Crystal record: Ca4CuAu3Ga2 (Cm)

This crystal was modelled from Ca2Cu2Ga (Immm) by replacing 75% of the Cu by Au in an ordered pattern.

Method
The DFT code relaxed the cell in r2SCAN, with the DFT code's soft PAW datasets, plane waves to 500 eV, Gaussian smearing of 0.1 eV. A copy was also relaxed with the hybrid HSE12s and PBEsol.

Computing times, on virtual CPUs of a shared AMD EPYC server
Method | k-points | One run
r2SCAN | 6×6×5 | 2.8 min on 1 CPU
PBEsol | 6×6×5 | 91 s on 1 CPU
r2SCAN+D4+SOC | 6×6×5 | 2.7 min on 2 CPUs
HSE12s | 6×6×5 | 93 s on 8 CPUs
One run is the wall time to compute the 10-atom cell from scratch, at fixed geometry with those k-points, plus any analysis of its bands, orbitals and charges, which differs between methods.

HSE12s tends to make a metal's bands too wide and its moments too large, so a GGA is often nearer to measurement. HSE12s is a refit of the screened hybrid HSE06, with more exact exchange of half the range. The density of states is a broadened average over interpolated bands, and can be 20% or more from the value at the Fermi level itself.

Properties
Formation energy (eV/atom): r2SCAN gives −0.638, PBEsol gives −0.597
Volume per atom (Å³): r2SCAN gives 22.36, HSE12s gives 23.09, PBEsol gives 21.85
Bulk modulus (GPa): PBEsol gives 64
Density of states within 0.4 eV of E_F (states/eV per atom): r2SCAN gives 0.45, HSE12s gives 0.39, PBEsol gives 0.50
Shear modulus (GPa): PBEsol gives 25
Debye temperature from elasticity (K): PBEsol gives 222

It has no band gap in r2SCAN. It has none in HSE12s either.

Stability
At 0 K, r2SCAN finds no imaginary vibration at the zone centre. Its r2SCAN energy of mixing from Ca2Cu2Ga and Ca2Au2Ga in the Immm structure is −10 meV/atom.

Structure
data_Ca4CuAu3Ga2
_symmetry_space_group_name_H-M 'Cm'
_symmetry_Int_Tables_number 8
_cell_length_a 7.18
_cell_length_b 8.947
_cell_length_c 7.2
_cell_angle_alpha 90
_cell_angle_beta 104.72
_cell_angle_gamma 90
loop_
_atom_site_label
_atom_site_fract_x
_atom_site_fract_y
_atom_site_fract_z
Ca1 0.0024 0.3021 0.0001
Ca2 0.4971 0.3056 0.5002
Au1 0.1446 0 0.857
Au2 0.62 0 0.3776
Cu1 0.3779 0 0.6231
Au3 0.8682 0 0.132
Ga1 0.745 0 0.7542
Ga2 0.2454 0 0.2554